LiCoCrF6 (P-31c)

The starting structure is that of LiCdCrF6 (P-31c), with Cd replaced by Co.

Method
VASP relaxed the atoms and the lattice in PBE+U, with PBE PAW potentials (Li_sv, F, Cr_pv, Co), a 520 eV cutoff, Gaussian smearing of 0.05 eV, U = 3.7 eV on Cr d, U = 3.32 eV on Co d and 5×5×3 k-points along the computed cell's own vectors. r2SCAN was run once at that geometry, with no U, from the same starting spins. Its potential for Cr has the 3p shell in the core. The spins are collinear and spin–orbit coupling is left out, so no moment has an orbital part. An atom's moment is the part within a sphere round it, so the atoms' moments needn't add up to the cell's. In a test, such moments on V to Ni lay typically 0.2 to 0.4 μB from measured ordered moments. In a test, a search of spin orders like the one below ended with antiparallel spins for three in four known antiferromagnets, and with parallel ones for seven in eight ferromagnets.

Computing times, on virtual CPUs of a shared Intel Xeon server
Method | k-points | Work | Runs | Total CPU time
PBE+U (VASP) | 5×5×3 | 1 cell of 18 atoms, relaxed | 6 | 3.8 h
r2SCAN (VASP) | 5×5×3 | 1 cell of 18 atoms, fixed geometry | 1 | 67 min
A total includes any relaxation, mostly from another method's geometry, and further runs for band edges, spin states, other properties or references, whose cells and meshes can differ.

The PBE+U formation energy is against the pure elements, each relaxed by the same method but with no U on Cr or Co. It includes the fitted corrections of Wang et al. (2021) that the Materials Project uses: −0.462 eV for each F, −1.999 eV for each Cr and −1.638 eV for each Co. In a test on known compounds, such values lay typically 0.05 eV per atom from measured enthalpies, and over 0.18 in one case of ten. It doesn't show whether the crystal is stable against other compounds.

Structure
The crystal is trigonal (P-31c). Its 18-atom cell in JSON:
{"lattice_angstrom": [[5.0691, 0.0, 0.0], [-2.5346, 4.39, 0.0], [0.0, 0.0, 9.0012]], "species": ["Li", "Li", "F", "F", "F", "F", "F", "F", "F", "F", "F", "F", "F", "F", "Cr", "Cr", "Co", "Co"], "fractional": [[0.3333, 0.6667, 0.75], [0.6667, 0.3333, 0.25], [0.6673, 0.0119, 0.6308], [0.3327, 0.9881, 0.3692], [0.9881, 0.6553, 0.6308], [0.6673, 0.6553, 0.8692], [0.0119, 0.3447, 0.3692], [0.3327, 0.3447, 0.1308], [0.3447, 0.3327, 0.6308], [0.9881, 0.3327, 0.8692], [0.6553, 0.6673, 0.3692], [0.0119, 0.6673, 0.1308], [0.3447, 0.0119, 0.8692], [0.6553, 0.9881, 0.1308], [0.6667, 0.3333, 0.75], [0.3333, 0.6667, 0.25], [0.0, 0.0, 0.5], [0.0, 0.0, 0.0]]}

Spin moments in μB, in the same order of atoms:
PBE+U: 0.00 0.00 0.02 0.02 0.02 0.02 0.02 0.02 0.02 0.02 0.02 0.02 0.02 0.02 2.94 −2.90 2.81 2.81
r2SCAN: 0.00 0.00 0.04 0.02 0.04 0.04 0.02 0.02 0.04 0.04 0.02 0.02 0.04 0.02 2.89 −2.85 2.78 2.78

Results
Property | Method and value
Net spin moment of the 18-atom cell | PBE+U gives 6.00 μB, r2SCAN gives 6.00 μB
Formation energy | PBE+U gives −2.862 eV/atom
Volume | PBE+U gives 11.13 Å³ per atom

In PBE+U the state given has antiparallel spins that don't cancel, and a gap at the computed k-points. Its spins started with sizes of 4 μB on Cr and 4 μB on Co. The crystal was first relaxed from a start with parallel spins, and two other patterns of signs were then tried at that geometry. The lower lay 3 meV per atom of Co or Cr below the first state, so it was relaxed in its turn and is the one given. The first had parallel spins, with a net moment of 12.00 μB for this cell. So small a difference leaves the true order open. The relaxation kept the symmetry of the atoms and their starting spins. Any distortions of under 0.02 Å were then averaged out.